Relaxed structures: Sc2HfGa5

One point defect at a time was put into Sc2HfGa5: Sc vacancy; Ga-on-Hf antisite. The perfect cell has 64 atoms. Its lattice was held, and the atoms relaxed.

Sc2HfGa5 (I4mm), relaxed in r2SCAN:
{"group": "I4mm", "cell": {"a": 6.322, "c": 7.155}, "sites": [["Ga", "2a", 0, 0, 0.4807], ["Ga", "8c", 0.2088, 0.2088, 0.7602], ["Hf", "2a", 0, 0, 0.1023], ["Sc", "4b", 0, 0.5, 0.4974]]}

A neutral Sc vacancy in Sc2HfGa5 (I4mm), 64-atom cell, relaxed in r2SCAN:
{"group": "Imm2", "cell": {"a": 12.643, "b": 12.643, "c": 14.311}, "sites": [["Ga", "4c", 0.2498, 0.5, 0.0103], ["Ga", "4c", 0.25, 0, 0.0112], ["Ga", "4d", 0, 0.245, 0.2572], ["Ga", "4d", 0, 0.2481, 0.7615], ["Ga", "8e", 0.1014, 0.132, 0.1084], ["Ga", "8e", 0.1035, 0.3505, 0.1202], ["Ga", "8e", 0.1038, 0.3536, 0.621], ["Ga", "8e", 0.1045, 0.145, 0.6221], ["Ga", "8e", 0.1447, 0.3944, 0.8711], ["Ga", "8e", 0.1454, 0.3953, 0.3698], ["Ga", "8e", 0.1455, 0.1035, 0.3706], ["Ga", "8e", 0.1463, 0.1036, 0.8723], ["Hf", "4c", 0.2472, 0.5, 0.7008], ["Hf", "4c", 0.2481, 0.5, 0.1994], ["Hf", "4d", 0, 0.2463, 0.9496], ["Hf", "4d", 0, 0.2498, 0.4492], ["Sc", "2a", 0, 0, 0.2493], ["Sc", "2a", 0, 0, 0.5022], ["Sc", "2a", 0, 0, 0.7552], ["Sc", "2b", 0, 0.5, 0.0041], ["Sc", "2b", 0, 0.5, 0.2506], ["Sc", "2b", 0, 0.5, 0.5022], ["Sc", "2b", 0, 0.5, 0.7526], ["Sc", "8e", 0.2454, 0.2477, 0.2504], ["Sc", "8e", 0.2492, 0.2499, 0.5019]]}

A neutral Sc vacancy in Sc2HfGa5 (I4mm), 64-atom cell, relaxed in PBEsol:
{"group": "Imm2", "cell": {"a": 12.535, "b": 12.535, "c": 14.239}, "sites": [["Ga", "4c", 0.2474, 0.5, 0.512], ["Ga", "4c", 0.2498, 0.5, 0.0115], ["Ga", "4d", 0, 0.2445, 0.2579], ["Ga", "4d", 0, 0.2481, 0.7624], ["Ga", "8e", 0.1023, 0.1308, 0.1075], ["Ga", "8e", 0.1045, 0.3512, 0.1199], ["Ga", "8e", 0.1045, 0.3545, 0.6206], ["Ga", "8e", 0.1052, 0.1441, 0.6217], ["Ga", "8e", 0.144, 0.3938, 0.8708], ["Ga", "8e", 0.1445, 0.1043, 0.37], ["Ga", "8e", 0.1446, 0.3943, 0.3692], ["Ga", "8e", 0.145, 0.1043, 0.8728], ["Hf", "4c", 0.2474, 0.5, 0.7029], ["Hf", "4c", 0.2483, 0.5, 0.2019], ["Hf", "4d", 0, 0.2471, 0.9516], ["Hf", "4d", 0, 0.2498, 0.4513], ["Sc", "2a", 0, 0, 0.2483], ["Sc", "2a", 0, 0, 0.5013], ["Sc", "2a", 0, 0, 0.7542], ["Sc", "2b", 0, 0.5, 0.0032], ["Sc", "2b", 0, 0.5, 0.2497], ["Sc", "2b", 0, 0.5, 0.5011], ["Sc", "2b", 0, 0.5, 0.7518], ["Sc", "8e", 0.246, 0.2476, 0.2496], ["Sc", "8e", 0.2488, 0.2495, 0.501]]}

A neutral Ga-on-Hf antisite in Sc2HfGa5 (I4mm), 64-atom cell, relaxed in r2SCAN:
{"group": "I4mm", "cell": {"a": 12.643, "c": 14.311}, "sites": [["Ga", "2a", 0, 0, 0.2687], ["Ga", "2a", 0, 0, 0.4991], ["Ga", "2a", 0, 0, 0.7732], ["Ga", "4b", 0, 0.5, 0.2519], ["Ga", "8c", 0.1045, 0.1045, 0.1194], ["Ga", "8c", 0.1055, 0.1055, 0.6436], ["Ga", "8c", 0.138, 0.138, 0.3626], ["Ga", "8c", 0.1466, 0.1466, 0.8653], ["Ga", "8c", 0.2469, 0.2469, 0.5075], ["Ga", "16e", 0.1035, 0.394, 0.6102], ["Ga", "16e", 0.1425, 0.3486, 0.3724], ["Hf", "2a", 0, 0, 0.9559], ["Hf", "4b", 0, 0.5, 0.4421], ["Hf", "8c", 0.2483, 0.2483, 0.1967], ["Sc", "8d", 0, 0.2307, 0.5035], ["Sc", "8d", 0, 0.2479, 0.9967], ["Sc", "8d", 0, 0.2606, 0.2456], ["Sc", "8d", 0, 0.2712, 0.7541]]}

A neutral Ga-on-Hf antisite in Sc2HfGa5 (I4mm), 64-atom cell, relaxed in PBEsol:
{"group": "I4mm", "cell": {"a": 12.535, "c": 14.239}, "sites": [["Ga", "2a", 0, 0, 0.2661], ["Ga", "2a", 0, 0, 0.4957], ["Ga", "2a", 0, 0, 0.773], ["Ga", "4b", 0, 0.5, 0.2538], ["Ga", "8c", 0.1054, 0.1054, 0.1181], ["Ga", "8c", 0.1063, 0.1063, 0.6423], ["Ga", "8c", 0.1365, 0.1365, 0.3632], ["Ga", "8c", 0.1457, 0.1457, 0.8647], ["Ga", "8c", 0.2467, 0.2467, 0.509], ["Ga", "16e", 0.1044, 0.3934, 0.6105], ["Ga", "16e", 0.1416, 0.3489, 0.3722], ["Hf", "2a", 0, 0, 0.957], ["Hf", "4b", 0, 0.5, 0.4446], ["Hf", "8c", 0.2477, 0.2477, 0.1994], ["Sc", "8d", 0, 0.2315, 0.5032], ["Sc", "8d", 0, 0.2483, 0.9957], ["Sc", "8d", 0, 0.2597, 0.2449], ["Sc", "8d", 0, 0.2706, 0.7536]]}
